Relaxed structures: La2ZnO2

In La2ZnO2, every Zn atom was replaced by Mg or Cu. Each began in the structure of La2ZnO2, and the atoms and the lattice relaxed within its symmetry.

La2ZnO2 (I4/mmm), relaxed in LDA (Quantum ESPRESSO):
{"group": "I4/mmm", "cell": {"a": 4.057, "c": 12.51}, "sites": [["La", "4e", 0, 0, 0.3441], ["O", "4d", 0, 0.5, 0.25], ["Zn", "2a", 0, 0, 0]]}

La2ZnO2 (I4/mmm), relaxed in mBEEF (VASP):
{"group": "I4/mmm", "cell": {"a": 4.143, "c": 12.94}, "sites": [["La", "4e", 0, 0, 0.3403], ["O", "4d", 0, 0.5, 0.25], ["Zn", "2a", 0, 0, 0]]}

La2MgO2 (I4/mmm), relaxed in PBEsol (our DFT code):
{"group": "I4/mmm", "cell": {"a": 4.165, "c": 13.516}, "sites": [["La", "4e", 0, 0, 0.3335], ["Mg", "2a", 0, 0, 0], ["O", "4d", 0, 0.5, 0.25]]}

La2MgO2 (I4/mmm), relaxed in LDA (Quantum ESPRESSO):
{"group": "I4/mmm", "cell": {"a": 4.144, "c": 13.218}, "sites": [["La", "4e", 0, 0, 0.3348], ["Mg", "2a", 0, 0, 0], ["O", "4d", 0, 0.5, 0.25]]}

La2MgO2 (I4/mmm), relaxed in mBEEF (VASP):
{"group": "I4/mmm", "cell": {"a": 4.177, "c": 13.8}, "sites": [["La", "4e", 0, 0, 0.3326], ["Mg", "2a", 0, 0, 0], ["O", "4d", 0, 0.5, 0.25]]}

La2MgO2 (I4/mmm), relaxed in HSE06 (our DFT code):
{"group": "I4/mmm", "cell": {"a": 4.215, "c": 13.377}, "sites": [["La", "4e", 0, 0, 0.335], ["Mg", "2a", 0, 0, 0], ["O", "4d", 0, 0.5, 0.25]]}

La2CuO2 (I4/mmm), relaxed in PBEsol (our DFT code):
{"group": "I4/mmm", "cell": {"a": 4.038, "c": 12.553}, "sites": [["Cu", "2a", 0, 0, 0], ["La", "4e", 0, 0, 0.3461], ["O", "4d", 0, 0.5, 0.25]]}

La2CuO2 (I4/mmm), relaxed in LDA (Quantum ESPRESSO):
{"group": "I4/mmm", "cell": {"a": 3.997, "c": 12.392}, "sites": [["Cu", "2a", 0, 0, 0], ["La", "4e", 0, 0, 0.3476], ["O", "4d", 0, 0.5, 0.25]]}

La2CuO2 (I4/mmm), relaxed in mBEEF (VASP):
{"group": "I4/mmm", "cell": {"a": 4.085, "c": 12.816}, "sites": [["Cu", "2a", 0, 0, 0], ["La", "4e", 0, 0, 0.3433], ["O", "4d", 0, 0.5, 0.25]]}

La2CuO2 (I4/mmm), relaxed in HSE06 (our DFT code):
{"group": "I4/mmm", "cell": {"a": 4.103, "c": 12.819}, "sites": [["Cu", "2a", 0, 0, 0], ["La", "4e", 0, 0, 0.3428], ["O", "4d", 0, 0.5, 0.25]]}

La2CuO2 (I4/mmm), held on the lattice of La2ZnO2, relaxed in r2SCAN (our DFT code):
{"group": "I4/mmm", "cell": {"a": 4.148, "c": 12.778}, "sites": [["Cu", "2a", 0, 0, 0], ["La", "4e", 0, 0, 0.3431], ["O", "4d", 0, 0.5, 0.25]]}

La2CuO2 (I4/mmm), held on the lattice of La2ZnO2, relaxed in PBEsol (our DFT code):
{"group": "I4/mmm", "cell": {"a": 4.099, "c": 12.63}, "sites": [["Cu", "2a", 0, 0, 0], ["La", "4e", 0, 0, 0.3439], ["O", "4d", 0, 0.5, 0.25]]}

La2CuO2 (I4/mmm), held on the lattice of La2ZnO2, relaxed in LDA (Quantum ESPRESSO):
{"group": "I4/mmm", "cell": {"a": 4.057, "c": 12.512}, "sites": [["Cu", "2a", 0, 0, 0], ["La", "4e", 0, 0, 0.3451], ["O", "4d", 0, 0.5, 0.25]]}

La2CuO2 (I4/mmm), held on the lattice of La2ZnO2, relaxed in mBEEF (VASP):
{"group": "I4/mmm", "cell": {"a": 4.143, "c": 12.939}, "sites": [["Cu", "2a", 0, 0, 0], ["La", "4e", 0, 0, 0.3411], ["O", "4d", 0, 0.5, 0.25]]}

La2CuO2 (I4/mmm), held on the lattice of La2ZnO2, relaxed in HSE06 (our DFT code):
{"group": "I4/mmm", "cell": {"a": 4.158, "c": 12.781}, "sites": [["Cu", "2a", 0, 0, 0], ["La", "4e", 0, 0, 0.3413], ["O", "4d", 0, 0.5, 0.25]]}
